Relaxed structures: GaAl6P4As3

In GaAl6P4As3, one P atom in 8 (site 2 of 2) was replaced by C, Si or Ge. All runs used one cell of 28 atoms, in which the atoms and the lattice relaxed.

GaAl6P4As3 (Imm2), relaxed in r2SCAN+D3(BJ):
{"group": "Imm2", "cell": {"a": 3.916, "b": 27.422, "c": 5.533}, "sites": [["Al", "4d", 0, 0.1462, 0.9932], ["Al", "4d", 0, 0.2851, 0.9943], ["Al", "4d", 0, 0.4257, 0.0085], ["As", "2b", 0, 0.5, 0.2506], ["As", "4d", 0, 0.074, 0.2507], ["Ga", "2a", 0, 0, 0.0082], ["P", "4d", 0, 0.2155, 0.2488], ["P", "4d", 0, 0.3545, 0.2498]]}

C substituting for P (site 2 of 2) in GaAl6P4As3 (Imm2), 1 in 8, relaxed in r2SCAN:
28
Lattice="3.8863 0.0087 5.4761 3.8722 -0.0051 -5.4662 1.9425 13.6418 -2.716" pbc="T T T"
P 5.815 5.91 -4.089
P 5.814 9.677 -4.128
As 5.816 13.622 -4.072
Al 5.822 4.009 -2.705
Al 1.94 4.07 -2.716
Al 5.822 7.82 -2.66
Al 5.824 11.561 -2.743
P 3.878 4.007 -1.359
P 7.759 3.966 -1.349
P 3.859 7.874 -1.342
P 7.779 7.861 -1.337
As 3.842 11.527 -1.335
As 7.793 11.542 -1.328
Al 3.884 2.041 -0.062
Al 7.76 1.968 -0.072
Ga 3.893 13.576 -0.067
Ga 7.76 13.601 -0.065
Al 3.889 5.945 0.017
Al 7.759 5.922 0.018
Al 4.167 9.635 0.265
Al 7.486 9.636 0.266
As 1.937 1.999 1.375
As 5.824 2.039 1.385
P 5.824 6.012 1.398
C 5.823 9.665 1.402
As 5.824 13.506 1.417
Al 5.827 8.098 2.649
Al 5.826 11.267 2.558

C substituting for P (site 2 of 2) in GaAl6P4As3 (Imm2), 1 in 8, relaxed in PBEsol:
28
Lattice="3.8815 0.0076 5.4692 3.864 -0.004 -5.4569 1.9384 13.6208 -2.7141" pbc="T T T"
P 5.804 5.908 -4.083
P 5.803 9.657 -4.136
As 5.804 13.596 -4.067
Al 5.812 4.01 -2.7
Al 1.936 4.073 -2.713
Al 5.813 7.814 -2.654
Al 5.813 11.535 -2.738
P 3.871 4.007 -1.356
P 7.746 3.962 -1.345
P 3.848 7.868 -1.343
P 7.771 7.853 -1.336
As 3.828 11.499 -1.331
As 7.784 11.516 -1.322
Al 3.878 2.041 -0.065
Al 7.747 1.964 -0.075
Ga 3.887 13.551 -0.07
Ga 7.746 13.578 -0.067
Al 3.884 5.942 0.018
Al 7.747 5.916 0.019
Al 4.162 9.615 0.269
Al 7.473 9.616 0.27
As 1.932 1.995 1.376
As 5.815 2.038 1.388
P 5.815 6.013 1.398
C 5.815 9.645 1.398
As 5.814 13.476 1.416
Al 5.819 8.088 2.648
Al 5.817 11.243 2.553

C substituting for P (site 2 of 2) in GaAl6P4As3 (Imm2), 1 in 8, relaxed in r2SCAN+D3(BJ):
28
Lattice="3.8688 0.0092 5.4517 3.8546 -0.0057 -5.4417 1.9335 13.5846 -2.7023" pbc="T T T"
P 5.789 5.885 -4.071
P 5.787 9.636 -4.113
As 5.79 13.565 -4.05
Al 5.796 3.993 -2.692
Al 1.931 4.054 -2.703
Al 5.797 11.511 -2.73
Al 5.796 7.787 -2.648
P 3.861 3.991 -1.351
P 7.724 3.948 -1.341
P 3.84 7.842 -1.337
P 7.746 7.829 -1.331
As 3.822 11.478 -1.327
As 7.76 11.493 -1.32
Al 3.867 2.033 -0.061
Al 7.724 1.958 -0.071
Ga 3.875 13.519 -0.066
Ga 7.724 13.544 -0.062
Al 3.872 5.921 0.018
Al 7.724 5.898 0.019
Al 4.148 9.594 0.264
Al 7.453 9.595 0.266
As 1.928 1.991 1.371
As 5.798 2.032 1.382
P 5.797 5.989 1.394
C 5.797 9.625 1.395
As 5.797 13.448 1.415
Al 5.799 11.22 2.547
Al 5.801 8.065 2.638

Si substituting for P (site 2 of 2) in GaAl6P4As3 (Imm2), 1 in 8, spin-polarized, relaxed in r2SCAN:
28
Lattice="3.9621 -0.0013 5.5569 3.9419 0.0018 -5.5426 1.9718 13.8618 -2.775" pbc="T T T"
Al 3.945 5.965 -5.507
Al 3.987 9.797 -5.517
As 5.919 13.858 -4.154
P 5.921 5.976 -4.142
P 5.918 9.825 -4.139
Al 1.981 7.847 -2.764
Al 5.921 11.795 -2.813
Al 1.977 4.029 -2.731
Al 5.925 4.065 -2.724
Al 5.923 7.902 -2.722
P 3.949 4.023 -1.376
P 7.903 4.053 -1.375
P 3.942 7.86 -1.374
P 7.903 7.878 -1.365
As 3.941 11.831 -1.382
As 7.9 11.813 -1.375
Al 3.954 2.058 -0.038
Al 7.909 2.105 -0.03
Al 3.956 5.946 0.043
Al 3.911 9.796 0.017
Ga 7.913 13.855 -0.038
As 5.93 2.034 1.395
As 1.978 2.06 1.39
P 5.93 5.915 1.401
Si 5.911 9.839 1.404
Ga 1.979 0.011 2.732
Al 5.946 11.869 2.701
As 3.955 0.063 4.166

Si substituting for P (site 2 of 2) in GaAl6P4As3 (Imm2), 1 in 8, spin-polarized, relaxed in PBEsol:
28
Lattice="3.9535 -0.0011 5.5485 3.9367 0.0018 -5.5366 1.9695 13.8435 -2.7719" pbc="T T T"
Al 3.939 5.963 -5.497
Al 3.978 9.778 -5.51
As 5.91 13.839 -4.151
P 5.912 5.973 -4.139
P 5.91 9.808 -4.137
Al 1.976 7.836 -2.76
Al 5.913 11.774 -2.812
Al 1.974 4.026 -2.726
Al 5.915 4.067 -2.721
Al 5.915 7.893 -2.717
P 3.943 4.023 -1.376
P 7.889 4.056 -1.376
P 3.935 7.848 -1.376
P 7.893 7.865 -1.369
As 3.933 11.813 -1.379
As 7.891 11.794 -1.374
Al 3.948 2.059 -0.044
Al 7.894 2.111 -0.036
Al 3.949 5.941 0.044
Al 3.906 9.777 0.019
Ga 7.897 13.832 -0.042
As 5.919 2.03 1.395
As 1.975 2.06 1.392
P 5.919 5.907 1.397
Si 5.904 9.821 1.398
Ga 1.976 0.009 2.725
Al 5.933 11.848 2.693
As 3.948 0.066 4.161

Si substituting for P (site 2 of 2) in GaAl6P4As3 (Imm2), 1 in 8, spin-polarized, relaxed in r2SCAN+D3(BJ):
28
Lattice="3.945 -0.0012 5.5325 3.9238 0.0017 -5.5175 1.9628 13.803 -2.7623" pbc="T T T"
Al 3.928 5.941 -5.482
Al 3.969 9.755 -5.493
P 5.894 5.951 -4.123
P 5.89 9.783 -4.119
As 5.892 13.799 -4.133
Al 1.973 7.814 -2.753
Al 5.894 11.744 -2.8
Al 1.969 4.011 -2.719
Al 5.898 4.048 -2.711
Al 5.896 7.869 -2.709
P 3.931 4.005 -1.369
P 7.868 4.038 -1.37
P 3.924 7.825 -1.368
P 7.868 7.845 -1.36
As 3.922 11.781 -1.374
As 7.865 11.762 -1.368
Al 3.937 2.048 -0.037
Al 7.874 2.099 -0.03
Al 3.938 5.921 0.044
Al 3.893 9.753 0.018
Ga 7.879 13.795 -0.037
As 5.904 2.024 1.39
As 1.969 2.052 1.386
P 5.904 5.889 1.394
Si 5.885 9.798 1.398
Ga 1.97 0.011 2.72
Al 5.921 11.82 2.689
As 3.938 0.066 4.148

Ge substituting for P (site 2 of 2) in GaAl6P4As3 (Imm2), 1 in 8, spin-polarized, relaxed in r2SCAN:
28
Lattice="3.9656 -0.0015 5.5589 3.9437 0.0022 -5.5434 1.9731 13.8704 -2.7763" pbc="T T T"
Al 3.948 5.968 -5.507
Al 4.001 9.804 -5.525
As 5.923 13.868 -4.156
P 5.924 5.979 -4.141
P 5.922 9.832 -4.138
Al 1.983 7.836 -2.762
Al 5.926 11.805 -2.814
Al 1.978 4.026 -2.73
Al 5.929 4.067 -2.723
Al 5.927 7.906 -2.723
P 3.952 4.024 -1.376
P 7.909 4.057 -1.375
P 3.945 7.861 -1.375
P 7.908 7.882 -1.364
As 3.944 11.842 -1.384
As 7.906 11.82 -1.376
Al 3.957 2.059 -0.036
Al 7.915 2.111 -0.028
Al 3.959 5.947 0.044
Al 3.9 9.803 0.006
Ga 7.92 13.864 -0.036
As 5.935 2.033 1.395
As 1.98 2.063 1.391
P 5.935 5.91 1.401
Ge 5.91 9.846 1.408
Ga 1.981 0.014 2.735
Al 5.953 11.895 2.706
As 3.959 0.072 4.165

Ge substituting for P (site 2 of 2) in GaAl6P4As3 (Imm2), 1 in 8, spin-polarized, relaxed in PBEsol:
28
Lattice="3.9595 -0.0017 5.5475 3.9404 0.0026 -5.534 1.9718 13.8566 -2.7722" pbc="T T T"
Al 3.944 5.967 -5.495
Al 3.997 9.789 -5.515
As 5.917 13.853 -4.151
P 5.918 5.978 -4.136
P 5.917 9.818 -4.131
Al 1.979 7.823 -2.757
Al 5.921 11.789 -2.812
Al 1.976 4.023 -2.724
Al 5.922 4.07 -2.718
Al 5.922 7.898 -2.716
P 3.947 4.025 -1.375
P 7.899 4.062 -1.375
P 3.94 7.851 -1.375
P 7.902 7.872 -1.367
As 3.939 11.827 -1.381
As 7.9 11.805 -1.374
Al 3.953 2.06 -0.041
Al 7.905 2.118 -0.031
Al 3.953 5.943 0.045
Al 3.894 9.787 0.006
Ga 7.91 13.846 -0.04
As 5.927 2.028 1.394
As 1.978 2.063 1.39
P 5.927 5.902 1.395
Ge 5.907 9.833 1.402
Ga 1.978 0.013 2.727
Al 5.943 11.884 2.695
As 3.954 0.078 4.156

Ge substituting for P (site 2 of 2) in GaAl6P4As3 (Imm2), 1 in 8, spin-polarized, relaxed in r2SCAN+D3(BJ):
28
Lattice="3.9486 -0.0012 5.5343 3.9255 0.0024 -5.518 1.965 13.8111 -2.7634" pbc="T T T"
Al 3.93 5.944 -5.482
Al 3.98 9.763 -5.499
P 5.898 5.955 -4.122
P 5.893 9.789 -4.117
As 5.896 13.809 -4.134
Al 1.974 7.802 -2.751
Al 5.902 11.754 -2.8
Al 1.97 4.008 -2.718
Al 5.902 4.051 -2.709
Al 5.901 7.872 -2.709
P 3.934 4.007 -1.369
P 7.873 4.042 -1.369
P 3.927 7.826 -1.369
P 7.874 7.85 -1.358
As 3.929 11.792 -1.376
As 7.874 11.769 -1.368
Al 3.941 2.05 -0.035
Al 7.881 2.104 -0.027
Al 3.941 5.922 0.045
Al 3.88 9.76 0.006
Ga 7.886 13.804 -0.036
As 5.909 2.024 1.39
As 1.971 2.055 1.386
P 5.909 5.885 1.394
Ge 5.881 9.804 1.401
Ga 1.972 0.014 2.723
Al 5.931 11.845 2.694
As 3.942 0.074 4.147
